Magnetic moments of CoZn2Al4 (Cmcm)

The starting structure is that of RuAl6 (Cmcm), with Ru replaced by Co, and the Al on one of its sites replaced by Zn.

VASP relaxed the atoms and the lattice in PBE, with PBE PAW potentials (Al, Co, Zn), a 520 eV cutoff, Gaussian smearing of 0.1 eV and 6×6×3 k-points along the computed cell's own vectors. The spins are collinear and spin–orbit coupling is left out, so no moment has an orbital part. An atom's moment is the part within a sphere round it, so the atoms' moments needn't add up to the cell's.

Computing times, on virtual CPUs of a shared server
Method | k-points | Work | Runs | Total CPU time
PBE (VASP) | 6×6×3 | 1 cell of 14 atoms, relaxed | 7 | 3.2 h
A total includes any relaxation, mostly from another method's geometry, and further runs for band edges, spin states, other properties or references, whose cells and meshes can differ.

The PBE formation energy is against the pure elements, each relaxed by the same method, and has no fitted corrections. In a test on known compounds, such values lay typically 0.05 eV per atom from measured enthalpies, and over 0.18 in one case of ten. It doesn't show whether the crystal is stable against other compounds.

Net spin moment of the 14-atom cell: PBE gives 0.00 μB
Formation energy: PBE gives −0.151 eV/atom
Volume: PBE gives 15.05 Å³ per atom

In PBE the state given has no atom with a moment of 0.1 μB or more, and no gap or one of under 0.1 eV. Its spins started with sizes of 2.5 μB on Co. The crystal was first relaxed from a start with parallel spins, and two other patterns of signs were then tried at that geometry. Both ended with much the same moments as the first. An order that wasn't tried may lie lower. The relaxation kept the symmetry of the atoms and their starting spins. Any distortions of under 0.02 Å were then averaged out.

The crystal is orthorhombic, Cmcm (No. 63), with a = 7.534 Å, b = 6.465 Å, c = 8.650 Å. These and the sites are of the conventional cell, and the computed one has 14 atoms.

Element | Site | Position | Spin moment in PBE (μB)
Al | 8e | 0.3243, 0, 0 | 0.00
Al | 8f | 0, 0.1430, 0.1009 | 0.00
Co | 4c | 0, 0.4535, 1/4 | 0.00
Zn | 8g | 0.3224, 0.2878, 1/4 | 0.00